Relaxed structures: Ti3Nb2C4

Films of Ti3Nb2C4 with (001) faces were cut to different thicknesses. Each has the bulk's composition, and bare surfaces. Indices refer to the conventional cell of the ordered crystal (C2/m). The in-plane lattice was held at the bulk's, and all atoms relaxed.

The (001) surface of Ti3Nb2C4 (C2/m), 6.5 Å film, relaxed in r2SCAN:
9
Lattice="5.3424 0.0006 0 -0.9058 2.9757 0 0 0 18.0969" pbc="T T F"
Nb 1.757 0.535 6.585
C 0.037 1.637 7.011
Ti 3.646 2.736 7.825
C 2.739 0.834 8.361
Ti 0.935 1.91 9.048
C 0.037 0.011 9.736
Ti 3.566 1.086 10.272
C 1.833 2.184 11.085
Nb 1.018 0.31 11.511

The (001) surface of Ti3Nb2C4 (C2/m), 6.5 Å film, relaxed in PBEsol:
9
Lattice="5.2999 0.0003 0 -0.8988 2.9524 0 0 0 18.0969" pbc="T T F"
Nb 1.742 0.53 6.601
C 0.026 1.621 7.022
Ti 3.616 2.714 7.834
C 2.715 0.826 8.371
Ti 0.927 1.895 9.048
C 0.038 0.012 9.726
Ti 3.539 1.077 10.263
C 1.829 2.17 11.075
Nb 1.011 0.308 11.496

The (001) surface of Ti3Nb2C4 (C2/m), 13.1 Å film, relaxed in r2SCAN:
18
Lattice="5.3424 0.0006 0 -0.9058 2.9757 0 0 0 24.6426" pbc="T T F"
Nb 1.801 0.548 6.564
C 0.078 1.649 6.998
Ti 3.679 2.746 7.783
C 2.759 0.84 8.332
Ti 0.952 1.916 9.07
C 0.055 0.017 9.672
Ti 3.615 1.101 10.25
C 1.86 2.192 10.985
Nb 1.042 0.317 11.604
Nb 2.668 2.438 13.038
C 1.85 0.563 13.657
Ti 0.095 1.655 14.393
C 3.655 2.738 14.971
Ti 2.758 0.84 15.573
C 0.951 1.915 16.31
Ti 0.032 0.01 16.86
C 3.633 1.106 17.645
Nb 1.91 2.207 18.079

The (001) surface of Ti3Nb2C4 (C2/m), 13.1 Å film, relaxed in PBEsol:
18
Lattice="5.2999 0.0003 0 -0.8988 2.9524 0 0 0 24.6426" pbc="T T F"
Nb 1.774 0.54 6.6
C 0.058 1.631 7.036
Ti 3.634 2.719 7.818
C 2.725 0.829 8.368
Ti 0.934 1.897 9.09
C 0.047 0.014 9.692
Ti 3.578 1.089 10.269
C 1.844 2.174 10.996
Nb 1.025 0.312 11.614
Nb 2.656 2.421 13.028
C 1.837 0.559 13.646
Ti 0.102 1.644 14.374
C 3.634 2.719 14.95
Ti 2.747 0.836 15.553
C 0.956 1.904 16.275
Ti 0.046 0.014 16.825
C 3.623 1.103 17.607
Nb 1.907 2.193 18.042

The (001) surface of Ti3Nb2C4 (C2/m), 19.6 Å film, relaxed in r2SCAN:
27
Lattice="5.3424 0.0006 0 -0.9058 2.9757 0 0 0 31.1883" pbc="T T F"
Nb 1.802 0.549 6.54
C 0.08 1.65 6.974
Ti 3.681 2.746 7.759
C 2.764 0.841 8.307
Ti 0.96 1.918 9.042
C 0.062 0.019 9.648
Ti 3.622 1.103 10.226
C 1.864 2.193 10.962
Nb 1.048 0.319 11.571
Nb 2.678 2.441 13.02
C 1.868 0.569 13.633
Ti 0.117 1.661 14.364
C 3.672 2.744 14.934
Ti 2.775 0.845 15.594
C 0.973 1.922 16.254
Ti 0.092 0.028 16.824
C 3.683 1.121 17.555
Nb 1.967 2.225 18.168
Nb 4.503 1.371 19.617
C 2.781 2.472 20.226
Ti 1.929 0.587 20.962
C 0.147 1.67 21.54
Ti 3.685 2.747 22.146
C 2.787 0.848 22.881
Ti 0.964 1.919 23.43
C 0.128 0.039 24.214
Nb 3.748 1.141 24.648

The (001) surface of Ti3Nb2C4 (C2/m), 19.6 Å film, relaxed in PBEsol:
27
Lattice="5.2999 0.0003 0 -0.8988 2.9524 0 0 0 31.1883" pbc="T T F"
Nb 1.773 0.54 6.6
C 0.057 1.63 7.035
Ti 3.634 2.719 7.818
C 2.727 0.83 8.366
Ti 0.938 1.899 9.086
C 0.049 0.015 9.692
Ti 3.581 1.09 10.268
C 1.844 2.174 10.997
Nb 1.027 0.313 11.604
Nb 2.657 2.422 13.034
C 1.845 0.562 13.648
Ti 0.111 1.647 14.37
C 3.641 2.721 14.94
Ti 2.753 0.838 15.594
C 0.967 1.907 16.248
Ti 0.096 0.029 16.818
C 3.661 1.115 17.541
Nb 1.951 2.207 18.154
Nb 4.48 1.364 19.584
C 2.764 2.454 20.192
Ti 1.926 0.586 20.92
C 0.158 1.661 21.496
Ti 3.67 2.73 22.102
C 2.78 0.846 22.822
Ti 0.974 1.909 23.371
C 0.15 0.046 24.153
Nb 3.734 1.137 24.588
